Relaxed structures: TaCo2Ga

Biaxial strain was applied to TaCo2Ga in the (001) plane. Positive strain is tensile. The atoms and the rest of the lattice relaxed, so that the only stress is the imposed one.

TaCo2Ga (Fm-3m), spin-polarized, relaxed in r2SCAN:
{"group": "Fm-3m", "cell": {"a": 5.912}, "sites": [["Co", "8c", 0.25, 0.25, 0.25], ["Ga", "4b", 0, 0, 0.5], ["Ta", "4a", 0, 0, 0]]}

TaCo2Ga (Fm-3m), spin-polarized, relaxed in HSE06:
{"group": "Fm-3m", "cell": {"a": 5.935}, "sites": [["Co", "8c", 0.25, 0.25, 0.25], ["Ga", "4b", 0, 0, 0.5], ["Ta", "4a", 0, 0, 0]]}

TaCo2Ga (Fm-3m), -1.2% biaxial strain in the (001) plane, spin-polarized, relaxed in r2SCAN:
{"group": "I4/mmm", "cell": {"a": 4.13, "c": 5.993}, "sites": [["Co", "4d", 0, 0.5, 0.25], ["Ga", "2b", 0, 0, 0.5], ["Ta", "2a", 0, 0, 0]]}

TaCo2Ga (Fm-3m), -1.2% biaxial strain in the (001) plane, spin-polarized, relaxed in PBEsol:
{"group": "Fmmm", "cell": {"a": 5.808, "b": 5.809, "c": 5.974}, "sites": [["Co", "8f", 0.25, 0.25, 0.25], ["Ga", "4b", 0, 0, 0.5], ["Ta", "4a", 0, 0, 0]]}

TaCo2Ga (Fm-3m), -1.2% biaxial strain in the (001) plane, spin-polarized, relaxed in HSE06:
{"group": "I4/mmm", "cell": {"a": 4.146, "c": 6.012}, "sites": [["Co", "4d", 0, 0.5, 0.25], ["Ga", "2b", 0, 0, 0.5], ["Ta", "2a", 0, 0, 0]]}

TaCo2Ga (Fm-3m), -2.4% biaxial strain in the (001) plane, spin-polarized, relaxed in r2SCAN:
{"group": "I4/mmm", "cell": {"a": 4.08, "c": 6.086}, "sites": [["Co", "4d", 0, 0.5, 0.25], ["Ga", "2b", 0, 0, 0.5], ["Ta", "2a", 0, 0, 0]]}

TaCo2Ga (Fm-3m), -2.4% biaxial strain in the (001) plane, spin-polarized, relaxed in PBEsol:
{"group": "Fmmm", "cell": {"a": 5.737, "b": 5.738, "c": 6.104}, "sites": [["Co", "8f", 0.25, 0.25, 0.25], ["Ga", "4b", 0, 0, 0.5], ["Ta", "4a", 0, 0, 0]]}

TaCo2Ga (Fm-3m), -2.4% biaxial strain in the (001) plane, spin-polarized, relaxed in HSE06:
{"group": "I4/mmm", "cell": {"a": 4.096, "c": 6.096}, "sites": [["Co", "4d", 0, 0.5, 0.25], ["Ga", "2b", 0, 0, 0.5], ["Ta", "2a", 0, 0, 0]]}

TaCo2Ga (Fm-3m), -3.6% biaxial strain in the (001) plane, spin-polarized, relaxed in r2SCAN:
{"group": "I4/mmm", "cell": {"a": 4.03, "c": 6.183}, "sites": [["Co", "4d", 0, 0.5, 0.25], ["Ga", "2b", 0, 0, 0.5], ["Ta", "2a", 0, 0, 0]]}

TaCo2Ga (Fm-3m), -3.6% biaxial strain in the (001) plane, spin-polarized, relaxed in PBEsol:
{"group": "Fmmm", "cell": {"a": 5.667, "b": 5.668, "c": 6.255}, "sites": [["Co", "8f", 0.25, 0.25, 0.25], ["Ga", "4b", 0, 0, 0.5], ["Ta", "4a", 0, 0, 0]]}

TaCo2Ga (Fm-3m), -3.6% biaxial strain in the (001) plane, spin-polarized, relaxed in HSE06:
{"group": "I4/mmm", "cell": {"a": 4.045, "c": 6.187}, "sites": [["Co", "4d", 0, 0.5, 0.25], ["Ga", "2b", 0, 0, 0.5], ["Ta", "2a", 0, 0, 0]]}

TaCo2Ga (Fm-3m), -3.6% biaxial strain in the (001) plane, other dimensions held, spin-polarized, relaxed in r2SCAN:
{"group": "I4/mmm", "cell": {"a": 4.03, "c": 5.912}, "sites": [["Co", "4d", 0, 0.5, 0.25], ["Ga", "2b", 0, 0, 0.5], ["Ta", "2a", 0, 0, 0]]}

TaCo2Ga (Fm-3m), -3.6% biaxial strain in the (001) plane, other dimensions held, spin-polarized, relaxed in PBEsol:
{"group": "Fmmm", "cell": {"a": 5.667, "b": 5.668, "c": 5.879}, "sites": [["Co", "8f", 0.25, 0.25, 0.25], ["Ga", "4b", 0, 0, 0.5], ["Ta", "4a", 0, 0, 0]]}

TaCo2Ga (Fm-3m), -3.6% biaxial strain in the (001) plane, other dimensions held, spin-polarized, relaxed in HSE06:
{"group": "I4/mmm", "cell": {"a": 4.045, "c": 5.935}, "sites": [["Co", "4d", 0, 0.5, 0.25], ["Ga", "2b", 0, 0, 0.5], ["Ta", "2a", 0, 0, 0]]}
